Relaxed structures: Y2ScAlN4

In Y2ScAlN4, one Y atom in 8 was replaced by Zr, La or Hf. All runs used one cell of 32 atoms, in which the atoms and the lattice relaxed.

Y2ScAlN4 (C2/m), relaxed in r2SCAN+SOC:
{"group": "C2/m", "cell": {"a": 10.749, "b": 3.251, "c": 5.694, "beta": 99.33}, "sites": [["Al", "2d", 0, 0.5, 0.5], ["N", "4i", 0.1101, 0, 0.3807], ["N", "4i", 0.1176, 0.5, 0.8704], ["Sc", "2a", 0, 0, 0], ["Y", "4i", 0.2491, 0.5, 0.2527]]}

Y2ScAlN4 (started in C2/m), relaxed in HSE12:
{"group": "P-1", "cell": {"a": 3.241, "b": 5.592, "c": 5.668, "alpha": 99.01, "beta": 90.01, "gamma": 106.83}, "sites": [["Al", "1f", 0.5, 0, 0.5], ["N", "2i", 0.1108, 0.2211, 0.3804], ["N", "2i", 0.3825, 0.7649, 0.13], ["Sc", "1a", 0, 0, 0], ["Y", "2i", 0.2503, 0.5008, 0.747]]}

Y2ScAlN4 (started in C2/m), relaxed in HSE06:
{"group": "P-1", "cell": {"a": 3.244, "b": 5.598, "c": 5.676, "alpha": 98.98, "beta": 90.01, "gamma": 106.84}, "sites": [["Al", "1f", 0.5, 0, 0.5], ["N", "2i", 0.1107, 0.2211, 0.3804], ["N", "2i", 0.3824, 0.7647, 0.1297], ["Sc", "1a", 0, 0, 0], ["Y", "2i", 0.2504, 0.501, 0.7471]]}

Zr substituting for Y in Y2ScAlN4 (C2/m), 1 in 8, relaxed in r2SCAN:
32
Lattice="-5.3433 -4.8538 -0.0255 -4.4022 1.6226 -5.6144 6.3028 -1.6334 -5.5728" pbc="T T T"
N 0.548 -1.616 -10.432
Y -1.032 -3.246 -9.78
N -2.638 -1.641 -9.065
N -2.615 -4.849 -9.011
Al 1.467 -1.531 -8.433
Al -3.858 -3.251 -8.23
N 0.059 -3.326 -7.699
N 0.163 0.011 -7.736
Zr -1.476 -4.873 -7.003
Y -6.829 -3.237 -7.04
Y -1.436 -1.621 -7.007
N -2.975 -3.288 -6.387
N 2.372 -1.576 -6.371
N -3.03 -0.004 -6.357
Sc 0.942 -3.273 -5.63
Sc -4.4 -1.597 -5.588
Sc 0.953 -0.012 -5.562
N -0.511 -4.862 -5.06
N -5.762 -3.234 -4.875
N -0.406 -1.638 -4.842
Y -1.972 -3.253 -4.197
Y 3.391 -1.624 -4.184
Y -1.971 0.005 -4.186
N -3.592 -4.883 -3.48
N -3.594 -1.614 -3.476
Al 0.531 -1.744 -2.85
Al -4.908 -3.222 -2.824
N -0.781 -3.257 -2.142
N -0.921 0.111 -2.097
Y -2.419 -1.614 -1.433
N -3.976 -3.229 -0.755
Sc -5.358 -4.836 -0.073

Zr substituting for Y in Y2ScAlN4 (C2/m), 1 in 8, relaxed in PBEsol:
32
Lattice="-5.3083 -4.8301 -0.0258 -4.3718 1.6124 -5.5825 6.2549 -1.6186 -5.5365" pbc="T T T"
N 0.537 -1.608 -10.375
Y -1.03 -3.227 -9.723
N -2.596 -4.822 -8.961
N -2.623 -1.629 -9.018
Al 1.446 -1.549 -8.373
Al -3.842 -3.228 -8.219
N 0.152 0.008 -7.686
N 0.056 -3.303 -7.648
Zr -1.468 -4.842 -6.96
Y -6.776 -3.221 -6.996
Y -1.435 -1.61 -6.967
N -2.953 -3.273 -6.344
N 2.353 -1.564 -6.327
N -3.013 -0.001 -6.315
Sc 0.932 -3.247 -5.587
Sc -4.37 -1.595 -5.564
Sc 0.944 -0.008 -5.541
N -0.501 -4.835 -5.009
N -5.722 -3.219 -4.855
N -0.409 -1.622 -4.823
Y -1.966 -3.231 -4.172
Y 3.354 -1.613 -4.156
Y -1.965 0.006 -4.165
N -3.57 -4.849 -3.46
N -3.568 -1.605 -3.457
Al -4.864 -3.216 -2.805
Al 0.509 -1.69 -2.816
N -0.788 -3.236 -2.123
N -0.901 0.09 -2.087
Y -2.398 -1.608 -1.419
N -3.951 -3.215 -0.747
Sc -5.321 -4.815 -0.059

Zr substituting for Y in Y2ScAlN4 (C2/m), 1 in 8, relaxed in r2SCAN+SOC:
32
Lattice="-5.3437 -4.8544 -0.0251 -4.4021 1.6227 -5.6139 6.3034 -1.6333 -5.5729" pbc="T T T"
N 0.549 -1.616 -10.431
Y -1.031 -3.246 -9.779
N -2.638 -1.642 -9.065
N -2.615 -4.849 -9.011
Al 1.468 -1.53 -8.433
Al -3.859 -3.251 -8.229
N 0.059 -3.327 -7.698
N 0.164 0.011 -7.735
Zr -1.476 -4.874 -7.003
Y -6.829 -3.238 -7.039
Y -1.437 -1.62 -7.007
N -2.975 -3.289 -6.387
N 2.373 -1.576 -6.372
N -3.03 -0.004 -6.356
Sc 0.942 -3.273 -5.63
Sc -4.4 -1.597 -5.588
Sc 0.954 -0.012 -5.562
N -0.511 -4.863 -5.059
N -5.761 -3.234 -4.874
N -0.405 -1.638 -4.84
Y -1.972 -3.254 -4.197
Y 3.391 -1.624 -4.184
Y -1.972 0.005 -4.186
N -3.592 -4.884 -3.48
N -3.594 -1.615 -3.476
Al 0.531 -1.744 -2.853
Al -4.909 -3.222 -2.824
N -0.781 -3.257 -2.142
N -0.92 0.111 -2.097
Y -2.419 -1.615 -1.433
N -3.977 -3.23 -0.755
Sc -5.358 -4.836 -0.072

Zr substituting for Y in Y2ScAlN4 (C2/m), 1 in 8, relaxed in HSE06:
32
Lattice="-5.3248 -4.8409 -0.0249 -4.3868 1.6186 -5.5951 6.2836 -1.6314 -5.5565" pbc="T T T"
N 0.547 -1.614 -10.404
Y -1.021 -3.24 -9.747
N -2.598 -4.838 -8.982
N -2.624 -1.641 -9.038
Al 1.465 -1.535 -8.4
Al -3.844 -3.243 -8.213
N 0.058 -3.315 -7.672
N 0.161 0.009 -7.709
Zr -1.472 -4.861 -6.982
Y -6.808 -3.23 -7.018
Y -1.435 -1.617 -6.987
N -2.96 -3.283 -6.362
N 2.367 -1.572 -6.353
N -3.018 -0.005 -6.333
Sc 0.94 -3.265 -5.612
Sc -4.383 -1.594 -5.571
Sc 0.952 -0.013 -5.548
N -0.505 -4.851 -5.04
N -5.744 -3.225 -4.864
N -0.404 -1.634 -4.827
Y -1.96 -3.246 -4.183
Y 3.384 -1.623 -4.172
Y -1.959 0.006 -4.171
N -3.576 -4.873 -3.47
N -3.578 -1.61 -3.466
Al -4.888 -3.212 -2.806
Al 0.531 -1.738 -2.844
N -0.781 -3.249 -2.134
N -0.925 0.114 -2.088
Y -2.413 -1.609 -1.428
N -3.963 -3.221 -0.757
Sc -5.34 -4.823 -0.069

La substituting for Y in Y2ScAlN4 (C2/m), 1 in 8, relaxed in r2SCAN (doubtful: the cells may differ in a second way, such as a distortion that only some of them made, so their differences needn't come from the stated change):
32
Lattice="-5.301 -4.797 -0.1681 -4.5256 1.6127 -5.8147 6.3811 -1.9187 -5.7778" pbc="T T T"
Sc -3.436 -5.101 -11.638
N 0.495 -1.95 -10.894
Y -1.066 -3.535 -10.21
N 2.741 -0.66 -9.523
N -2.64 -1.968 -9.425
Al 1.492 -2.199 -9.171
Al -4.182 -3.102 -8.879
N 0.217 -3.254 -8.135
N 0.016 0.155 -7.916
La -1.45 -5.016 -7.48
Y -6.929 -3.198 -7.377
Y -1.44 -1.713 -7.365
N -3.119 -0.057 -6.622
N -3.003 -3.277 -6.508
N 2.465 -1.86 -6.298
Sc -4.421 -1.725 -5.97
Sc 0.924 -0.152 -5.895
Sc 1.017 -3.385 -5.834
N -0.455 -1.751 -5.293
N -5.781 -3.301 -5.157
N -0.337 -4.976 -5.022
Y -1.94 -3.317 -4.465
Y -1.963 -0.162 -4.427
Y 3.399 -1.814 -4.244
N -3.56 -4.955 -3.672
N -3.63 -1.794 -3.714
Al -4.849 -3.435 -3.374
Al 0.479 -1.523 -2.591
N -0.753 -3.155 -2.284
N -0.795 -0.03 -2.277
Y -2.503 -1.595 -1.469
N -3.892 -3.201 -0.67

La substituting for Y in Y2ScAlN4 (C2/m), 1 in 8, relaxed in PBEsol (doubtful: the cells may differ in a second way, such as a distortion that only some of them made, so their differences needn't come from the stated change):
32
Lattice="-5.3643 -4.8498 -0.0628 -4.4542 1.6171 -5.7487 6.281 -1.6235 -5.6294" pbc="T T T"
N 0.441 -1.631 -10.648
Y -1.127 -3.238 -9.997
N -2.751 -4.898 -9.362
N -2.726 -1.637 -9.224
Al 1.302 -1.659 -8.755
Al -4.077 -3.224 -8.749
N 0.153 -3.178 -7.935
N 0.09 0.022 -7.872
La -1.538 -4.855 -7.201
Y -6.879 -3.218 -7.211
Y -1.501 -1.617 -7.163
N -3.066 -0.005 -6.478
N -3.062 -3.204 -6.322
N 2.323 -1.655 -6.214
Sc -4.445 -1.637 -5.773
Sc 0.923 -3.205 -5.67
Sc 0.917 -0.011 -5.672
Sc -4.447 1.614 -5.749
N -0.498 -1.615 -5.079
N -5.827 -3.243 -5.007
N -0.438 -4.843 -4.884
Y -2.003 -3.21 -4.269
Y -1.997 -0.033 -4.313
Y 3.319 -1.613 -4.179
N -3.609 -1.605 -3.578
N -3.605 -4.824 -3.533
Al -4.902 -3.23 -3.034
Al 0.486 -1.62 -2.673
N -0.837 -3.22 -2.151
N -0.786 -0.084 -2.203
Y -2.481 -1.621 -1.449
N -3.952 -3.233 -0.704

La substituting for Y in Y2ScAlN4 (C2/m), 1 in 8, relaxed in r2SCAN+SOC (doubtful: the cells may differ in a second way, such as a distortion that only some of them made, so their differences needn't come from the stated change):
32
Lattice="-5.3016 -4.7975 -0.1686 -4.5262 1.6124 -5.8168 6.3805 -1.9181 -5.7788" pbc="T T T"
Sc -3.437 -5.101 -11.642
N 0.494 -1.95 -10.897
Y -1.068 -3.535 -10.213
N 2.74 -0.658 -9.525
N -2.641 -1.967 -9.428
Al 1.49 -2.203 -9.174
Al -4.182 -3.105 -8.884
N 0.215 -3.253 -8.138
N 0.014 0.155 -7.919
La -1.451 -5.016 -7.481
Y -6.929 -3.198 -7.38
Y -1.441 -1.712 -7.367
N -3.12 -0.056 -6.625
N -3.004 -3.277 -6.509
N 2.464 -1.86 -6.299
Sc -4.422 -1.725 -5.974
Sc 0.924 -0.152 -5.895
Sc 1.017 -3.384 -5.834
N -0.456 -1.75 -5.294
N -5.782 -3.302 -5.16
N -0.338 -4.976 -5.024
Y -1.94 -3.316 -4.465
Y -1.965 -0.161 -4.428
Y 3.4 -1.814 -4.244
N -3.561 -4.956 -3.673
N -3.631 -1.794 -3.715
Al -4.851 -3.439 -3.376
Al 0.48 -1.521 -2.593
N -0.755 -3.155 -2.284
N -0.795 -0.029 -2.279
Y -2.504 -1.596 -1.47
N -3.892 -3.201 -0.67

La substituting for Y in Y2ScAlN4 (C2/m), 1 in 8, relaxed in HSE12 (doubtful: the cells may differ in a second way, such as a distortion that only some of them made, so their differences needn't come from the stated change):
32
Lattice="-5.2888 -4.7894 -0.1458 -4.4968 1.6151 -5.7691 6.3599 -1.883 -5.7369" pbc="T T T"
Sc -3.413 -5.062 -11.549
N 0.508 -1.906 -10.806
Y -1.05 -3.49 -10.123
N -2.544 -5.384 -9.591
N -2.63 -1.911 -9.347
Al 1.493 -2.14 -9.076
Al -4.147 -3.097 -8.78
N 0.22 -3.236 -8.075
N 0.017 0.15 -7.862
La -1.438 -4.985 -7.395
Y -6.899 -3.187 -7.308
Y -1.433 -1.692 -7.299
N -3.098 -0.047 -6.571
N -2.996 -3.259 -6.468
N 2.452 -1.836 -6.263
Sc -4.403 -1.703 -5.909
Sc 1.019 -3.356 -5.764
Sc 0.93 -0.135 -5.835
N -0.451 -1.728 -5.224
N -5.76 -3.277 -5.099
N -0.339 -4.947 -4.977
Y -1.931 -3.294 -4.413
Y -1.948 -0.141 -4.384
Y 3.402 -1.786 -4.213
N -3.604 -1.765 -3.674
N -3.547 -4.921 -3.638
Al -4.833 -3.395 -3.304
Al 0.481 -1.535 -2.605
N -0.764 -3.156 -2.253
N -0.791 -0.038 -2.253
Y -2.495 -1.595 -1.455
N -3.888 -3.197 -0.668

La substituting for Y in Y2ScAlN4 (C2/m), 1 in 8, relaxed in HSE06 (doubtful: the cells may differ in a second way, such as a distortion that only some of them made, so their differences needn't come from the stated change):
32
Lattice="-5.2956 -4.7955 -0.1436 -4.5005 1.6178 -5.7768 6.3614 -1.8754 -5.7388" pbc="T T T"
Sc -3.421 -5.056 -11.556
N 0.503 -1.897 -10.812
Y -1.055 -3.484 -10.131
N -2.552 -5.37 -9.596
N -2.64 -1.899 -9.353
Al 1.488 -2.127 -9.074
Al -4.15 -3.097 -8.789
N 0.216 -3.239 -8.081
N 0.018 0.146 -7.87
La -1.443 -4.984 -7.397
Y -6.908 -3.189 -7.315
Y -1.437 -1.69 -7.304
N -3.102 -0.044 -6.577
N -3.003 -3.259 -6.474
N 2.45 -1.832 -6.268
Sc -4.41 -1.7 -5.912
Sc 1.016 -3.353 -5.766
Sc 0.928 -0.131 -5.841
N -0.453 -1.725 -5.227
N -5.767 -3.278 -5.103
N -0.344 -4.948 -4.979
Y -1.938 -3.294 -4.414
Y -1.953 -0.137 -4.39
Y 3.401 -1.782 -4.215
N -3.605 -1.76 -3.676
N -3.551 -4.926 -3.637
Al -4.847 -3.398 -3.297
Al 0.485 -1.536 -2.615
N -0.771 -3.16 -2.252
N -0.792 -0.033 -2.259
Y -2.496 -1.596 -1.458
N -3.893 -3.2 -0.668

Hf substituting for Y in Y2ScAlN4 (C2/m), 1 in 8, relaxed in r2SCAN:
32
Lattice="-5.3401 -4.854 -0.0232 -4.3972 1.6227 -5.6074 6.3013 -1.6334 -5.5703" pbc="T T T"
N 0.556 -1.613 -10.422
Y -1.024 -3.246 -9.769
N -2.631 -1.646 -9.058
N -2.602 -4.844 -8.987
Al 1.484 -1.508 -8.421
Al -3.846 -3.254 -8.212
N 0.04 -3.349 -7.682
N 0.168 0.011 -7.731
Hf -1.474 -4.871 -6.995
Y -6.822 -3.238 -7.031
Y -1.43 -1.623 -6.999
N -2.961 -3.299 -6.384
N 2.377 -1.566 -6.381
N -3.026 -0.005 -6.352
Sc 0.941 -3.278 -5.629
Sc -4.394 -1.595 -5.579
Sc 0.957 -0.013 -5.555
N -0.519 -4.863 -5.071
N -5.754 -3.234 -4.866
N -0.402 -1.64 -4.833
Y -1.971 -3.256 -4.192
Y 3.393 -1.624 -4.185
Y -1.967 0.006 -4.18
N -3.59 -4.89 -3.476
N -3.591 -1.612 -3.47
Al 0.54 -1.761 -2.857
Al -4.914 -3.22 -2.814
N -0.776 -3.259 -2.141
N -0.938 0.133 -2.087
Y -2.418 -1.611 -1.433
N -3.975 -3.229 -0.754
Sc -5.358 -4.833 -0.079

Hf substituting for Y in Y2ScAlN4 (C2/m), 1 in 8, relaxed in PBEsol:
32
Lattice="-5.3048 -4.8279 -0.0248 -4.3686 1.6124 -5.5775 6.2536 -1.62 -5.5345" pbc="T T T"
N 0.543 -1.607 -10.368
Y -1.024 -3.227 -9.715
N -2.618 -1.632 -9.014
N -2.586 -4.818 -8.942
Al 1.457 -1.536 -8.366
Al -3.832 -3.231 -8.204
N 0.154 0.007 -7.683
N 0.044 -3.318 -7.637
Hf -1.468 -4.84 -6.953
Y -6.77 -3.22 -6.99
Y -1.429 -1.613 -6.961
N -2.942 -3.281 -6.343
N 2.358 -1.556 -6.334
N -3.012 -0.001 -6.315
Sc 0.932 -3.25 -5.586
Sc -4.365 -1.593 -5.557
Sc 0.945 -0.009 -5.535
N -0.507 -4.834 -5.022
N -5.717 -3.217 -4.852
N -0.407 -1.624 -4.818
Y -1.965 -3.232 -4.169
Y 3.356 -1.613 -4.156
Y -1.961 0.007 -4.159
N -3.569 -4.852 -3.457
N -3.566 -1.603 -3.453
Al -4.866 -3.213 -2.794
Al 0.52 -1.705 -2.819
N -0.783 -3.236 -2.123
N -0.917 0.112 -2.077
Y -2.395 -1.605 -1.419
N -3.95 -3.212 -0.748
Sc -5.32 -4.81 -0.065

Hf substituting for Y in Y2ScAlN4 (C2/m), 1 in 8, relaxed in r2SCAN+SOC:
32
Lattice="-5.3404 -4.8546 -0.0227 -4.3969 1.6229 -5.6061 6.3024 -1.6338 -5.5702" pbc="T T T"
N 0.558 -1.614 -10.419
Y -1.022 -3.247 -9.767
N -2.63 -1.647 -9.058
N -2.601 -4.844 -8.986
Al 1.486 -1.507 -8.42
Al -3.846 -3.255 -8.211
N 0.041 -3.35 -7.68
N 0.169 0.011 -7.73
Hf -1.474 -4.871 -6.994
Y -6.822 -3.239 -7.029
Y -1.43 -1.624 -6.997
N -2.96 -3.299 -6.383
N 2.378 -1.566 -6.381
N -3.026 -0.005 -6.351
Sc 0.941 -3.28 -5.628
Sc -4.394 -1.595 -5.577
Sc 0.957 -0.013 -5.555
N -0.518 -4.863 -5.07
N -5.754 -3.234 -4.865
N -0.401 -1.64 -4.831
Y -1.971 -3.256 -4.191
Y 3.393 -1.625 -4.185
Y -1.966 0.007 -4.179
N -3.589 -4.892 -3.476
N -3.59 -1.612 -3.469
Al 0.541 -1.763 -2.86
Al -4.914 -3.221 -2.81
N -0.776 -3.259 -2.141
N -0.939 0.135 -2.086
Y -2.418 -1.611 -1.433
N -3.976 -3.229 -0.756
Sc -5.358 -4.834 -0.079

Hf substituting for Y in Y2ScAlN4 (C2/m), 1 in 8, relaxed in HSE06:
32
Lattice="-5.3238 -4.8414 -0.0232 -4.3838 1.6184 -5.5916 6.2822 -1.6294 -5.5548" pbc="T T T"
N 0.552 -1.611 -10.396
Y -1.015 -3.238 -9.74
N -2.59 -4.832 -8.966
N -2.621 -1.642 -9.036
Al 1.476 -1.517 -8.396
Al -3.838 -3.242 -8.201
N 0.042 -3.333 -7.66
N 0.164 0.01 -7.708
Hf -1.474 -4.858 -6.976
Y -6.804 -3.23 -7.013
Y -1.432 -1.618 -6.981
N -2.952 -3.289 -6.363
N 2.37 -1.564 -6.359
N -3.016 -0.005 -6.331
Sc 0.938 -3.268 -5.61
Sc -4.379 -1.592 -5.567
Sc 0.953 -0.012 -5.544
N -0.512 -4.85 -5.049
N -5.738 -3.225 -4.857
N -0.402 -1.635 -4.822
Y -1.962 -3.247 -4.18
Y 3.384 -1.62 -4.17
Y -1.955 0.006 -4.169
N -3.577 -4.876 -3.466
N -3.577 -1.607 -3.461
Al -4.893 -3.214 -2.802
Al 0.536 -1.747 -2.848
N -0.778 -3.249 -2.133
N -0.935 0.125 -2.081
Y -2.414 -1.608 -1.43
N -3.962 -3.221 -0.752
Sc -5.341 -4.822 -0.074
